Relaxed structures: Ge3As4

One point defect at a time was put into Ge3As4: Ge vacancy; As vacancy; Ge-on-As antisite. The perfect cell has 28 atoms. Its lattice was held, and the atoms relaxed.

A neutral Ge vacancy in Ge3As4 (P-43m), 28-atom cell, relaxed in PBE (GPAW):
{"group": "I-42m", "cell": {"a": 11.047, "c": 11.047}, "sites": [["As", "8i", 0.0818, 0.0818, 0.8745], ["As", "8i", 0.1467, 0.1467, 0.4052], ["As", "16j", 0.14, 0.3552, 0.1107], ["Ge", "2b", 0, 0, 0.5], ["Ge", "4c", 0, 0.5, 0], ["Ge", "16j", 0.0053, 0.2462, 0.2596]]}

A neutral As vacancy in Ge3As4 (P-43m), 28-atom cell, relaxed in PBE (GPAW):
{"group": "R3m", "cell": {"a": 15.623, "c": 9.567}, "sites": [["As", "9b", 0.0729, 0.1458, 0.4301], ["As", "9b", 0.1674, 0.3348, 0.0564], ["As", "9b", 0.1822, 0.0911, 0.0821], ["As", "18c", 0.0228, 0.2589, 0.7623], ["Ge", "9b", 0.0838, 0.1675, 0.17], ["Ge", "9b", 0.1453, 0.0727, 0.8255], ["Ge", "18c", 0.0029, 0.2526, 0.5025]]}

A neutral Ge-on-As antisite in Ge3As4 (P-43m), 28-atom cell, relaxed in PBE (GPAW):
{"group": "R3m", "cell": {"a": 15.623, "c": 9.567}, "sites": [["As", "9b", 0.0001, 0.5001, 0.7187], ["As", "9b", 0.072, 0.1439, 0.4307], ["As", "9b", 0.1869, 0.0934, 0.0927], ["As", "18c", 0.019, 0.2606, 0.7613], ["Ge", "3a", 0, 0, 0.7041], ["Ge", "9b", 0.0831, 0.1662, 0.1677], ["Ge", "9b", 0.1645, 0.0822, 0.8297], ["Ge", "18c", 0.0846, 0.4168, 0.1683]]}
